Relaxed structures: CaZrO2I2

In CaZrO2I2 at 2 GPa, every Zr atom was replaced by Ti, Sn or Hf. Each began in the structure of CaZrO2I2, and the atoms and the lattice relaxed at 2 GPa within its symmetry.

CaTiO2I2 (P4mm), at 2 GPa, relaxed in PBE+D3(BJ) (VASP):
{"group": "P4mm", "cell": {"a": 3.656, "c": 8.807}, "sites": [["Ca", "1a", 0, 0, 0.8622], ["I", "1a", 0, 0, 0.3259], ["I", "1b", 0.5, 0.5, 0.6596], ["O", "2c", 0, 0.5, 0.0236], ["Ti", "1b", 0.5, 0.5, 0.1052]]}

CaSnO2I2 (P4mm), at 2 GPa, relaxed in PBE+D3(BJ) (VASP):
{"group": "P4mm", "cell": {"a": 3.807, "c": 8.811}, "sites": [["Ca", "1a", 0, 0, 0.8639], ["I", "1a", 0, 0, 0.3408], ["I", "1b", 0.5, 0.5, 0.6562], ["O", "2c", 0, 0.5, 0.0123], ["Sn", "1b", 0.5, 0.5, 0.1144]]}

CaHfO2I2 (P4mm), at 2 GPa, relaxed in PBE+D3(BJ) (VASP):
{"group": "P4mm", "cell": {"a": 3.758, "c": 8.8}, "sites": [["Ca", "1a", 0, 0, 0.8587], ["Hf", "1b", 0.5, 0.5, 0.111], ["I", "1a", 0, 0, 0.3324], ["I", "1b", 0.5, 0.5, 0.6625], ["O", "2c", 0, 0.5, 0.0177]]}
